Crystal record: IrPd5As (P4/mmm)

IrPd5As was modelled from PtPd5As (P4/mmm) by replacing Pt by Ir.

The geometry is from r2SCAN (our DFT code, 500 eV cutoff) under symmetry constraints. Single-point runs followed with the hybrid HSE06 (our DFT code) and LDA+SOC (VASP). Values from PBEsol (our DFT code) follow a separate relaxation.

Computing times, on virtual CPUs of a shared AMD EPYC server
Method | k-points | One run
r2SCAN (our DFT code) | 10×10×6 | 2.7 min on 1 CPU
PBEsol (our DFT code) | 10×10×6 | 1.8 min on 1 CPU
LDA+SOC (VASP) | 10×10×6 | not given
MS-B86bl (VASP) | 10×10×6 | not given
HSE06 (our DFT code) | 8×8×5 | 74 s on 12 CPUs
One run is the wall time to compute the 7-atom cell from scratch, at fixed geometry with those k-points, plus any analysis of its bands, orbitals and charges, which differs between methods.

r2SCAN tends to overstate a metal's moments. HSE06 tends to make a metal's bands too wide and its moments too large, so a GGA is often nearer to measurement. The density of states is a broadened average over interpolated bands, and can be 20% or more from the value at the Fermi level itself. Bulk IrPd5As was computed with parallel spins. At its relaxed geometry under PBEsol, one antiparallel start ends within 15 meV per magnetic atom, so the true order is left open. That test may not hold for r2SCAN, which finds much larger moments.

The crystal is tetragonal (P4/mmm). Its primitive cell in POSCAR format:
IrPd5As
1.0
3.9345 0 0
0 3.9345 0
0 0 7.0447
As Pd Ir
1 5 1
Direct
0 0 0.5
0 0 0
0 0.5 0.2816
0 0.5 0.7184
0.5 0 0.2816
0.5 0 0.7184
0.5 0.5 0

At 0 K, PBEsol finds no imaginary vibration at the zone centre.

Property | r2SCAN | HSE06 | PBEsol | LDA+SOC
Formation energy (eV/atom) | −0.067 | n/a | −0.049 | n/a
Spin moment per atom (μB) | 0.26 | 0.29 | 0.18 | 0.00
Volume per atom (Å³) | 15.58 | n/a | 15.22 | n/a
Bulk modulus (GPa) | n/a | n/a | 199 | n/a
Density of states at E_F (states/eV per atom) | 0.73 | 0.41 | 1.12 | 1.13
Shear modulus (GPa) | n/a | n/a | 56 | n/a

It has no band gap in r2SCAN, and the states at the Fermi level are mainly Pd d and Ir d. It has none in HSE06 either.